Cubic K2ZrTeO6 from first principles

K2ZrTeO6 was built from K2HfTeO6 (Fm-3m) by replacing Hf by Zr.

How was it computed?
We optimised the atoms and lattice with plane-wave r2SCAN in our DFT code, keeping the symmetry. We then ran the hybrid HSE06 (VASP) on the result. For comparison we relaxed it with PBEsol (VASP) and the machine-learned potential SevenNet-0.

Computing times, on virtual CPUs of a shared AMD EPYC server
Method | k-points | One run
r2SCAN (our DFT code) | 6×6×6 | 22 s on 1 CPU
PBEsol (VASP) | 6×6×6 | not given
MGGAC (VASP) | 6×6×6 | not given
r2SCAN+D3(BJ) (our DFT code) | 6×6×6 | 44 s on 1 CPU
RS-DDH (VASP) | 3×3×3 | not given
HSE06 (VASP) | 3×3×3 | not given
HSE06+BSE (VASP) | 6×6×6 | not given
SevenNet-0 | n/a | under 1 s on 1 CPU
One run is the wall time to compute the 10-atom cell from scratch, at fixed geometry with those k-points, plus any analysis of its bands, orbitals and charges, which differs between methods. One run of RS-DDH (VASP) leaves out the run for its permittivity. The time of a method with +BSE in its name includes its semilocal bands and screening, but not the run whose gap it borrows.

Spin-orbit coupling is left out of the properties listed below, though the crystal holds Te.

Where are the atoms?
data_K2ZrTeO6
_symmetry_space_group_name_H-M 'Fm-3m'
_symmetry_Int_Tables_number 225
_cell_length_a 8.041
_cell_length_b 8.041
_cell_length_c 8.041
_cell_angle_alpha 90
_cell_angle_beta 90
_cell_angle_gamma 90
loop_
_atom_site_label
_atom_site_fract_x
_atom_site_fract_y
_atom_site_fract_z
O1 0 0 0.2603
K1 0.25 0.25 0.25
Te1 0 0 0.5
Zr1 0 0 0

Zr has 6 O at 2.09 Å; Te has 6 O at 1.93 Å.

What is known of its stability?
At 0 K, r2SCAN finds no imaginary vibration at the zone centre.

What does the calculation predict?
Band gap (eV): r2SCAN gives 3.06, HSE06 gives 4.11, PBEsol gives 2.25
Formation energy (eV/atom): r2SCAN gives −2.272, PBEsol gives −2.172, SevenNet-0 gives −2.064
Volume per atom (Å³): r2SCAN gives 13.00, PBEsol gives 13.00, SevenNet-0 gives 13.53
Mean static permittivity: r2SCAN gives 17.4, PBEsol gives 18.0
Bulk modulus (GPa): PBEsol gives 164, SevenNet-0 gives 145
Harmonic-mean electron mass (m_e): r2SCAN gives 0.411, PBEsol gives 0.411

In r2SCAN the gap is nearly direct; the valence edge is mainly O p; the conduction edge is mainly Te s, Zr d and O p. Excitons were added by the Bethe-Salpeter equation (HSE06+BSE, in VASP), on r2SCAN bands moved rigidly to the gap of HSE06. The equation's k-mesh and limited bands can put its refractive index 5% off, or 10% near the absorption edge. HSE06's gap is often 1 to 3 eV too narrow in a wide-gap crystal, and about 1 eV in a thin film, which puts the excitons too low by as much, and an index up to 15% too high. In HSE06+BSE, the mean refractive index at 589 nm is 2.03.